Relaxed structures: MgZnO2

The amount of F in MgZnO2 was varied, by putting it in place of one O atom (site 2 of 6) in cells of 36 and 12 atoms. In each cell the atoms and the lattice relaxed.

F substituting for O (site 2 of 6) in MgZnO2 (P3m1), 5.56% F, relaxed in PBEsol (VASP):
{"group": "P31m", "cell": {"a": 5.678, "c": 15.568}, "sites": [["F", "1a", 0, 0, 0.8799], ["Mg", "1a", 0, 0, 0.0109], ["Mg", "1a", 0, 0, 0.6668], ["Mg", "2b", "1/3", "2/3", 0.0055], ["Mg", "2b", "1/3", "2/3", 0.6649], ["Mg", "3c", 0, 0.6675, 0.4997], ["O", "1a", 0, 0, 0.2039], ["O", "1a", 0, 0, 0.5399], ["O", "2b", "1/3", "2/3", 0.2053], ["O", "2b", "1/3", "2/3", 0.5387], ["O", "2b", "1/3", "2/3", 0.8763], ["O", "3c", 0, 0.6661, 0.0392], ["O", "3c", 0, 0.6665, 0.7037], ["O", "3c", 0, 0.6674, 0.3725], ["Zn", "1a", 0, 0, 0.3322], ["Zn", "2b", "1/3", "2/3", 0.3334], ["Zn", "3c", 0, 0.6363, 0.829], ["Zn", "3c", 0, 0.6651, 0.1681]]}

F substituting for O (site 2 of 6) in MgZnO2 (P3m1), 16.7% F, relaxed in PBEsol (VASP):
12
Lattice="0 1.6329 -2.8282 0 1.6329 2.8282 16.1145 0 0" pbc="T T T"
O 0.797 0 0
Zn 2.802 0 0
O 5.988 0 0
Mg 7.975 0 0
O 11.122 0 0
Zn 13.129 0 0
Mg 0.291 1.633 0.943
O 3.377 1.633 0.943
Zn 5.376 1.633 0.943
O 8.576 1.633 0.943
Mg 10.553 1.633 0.943
F 14.442 1.633 0.943
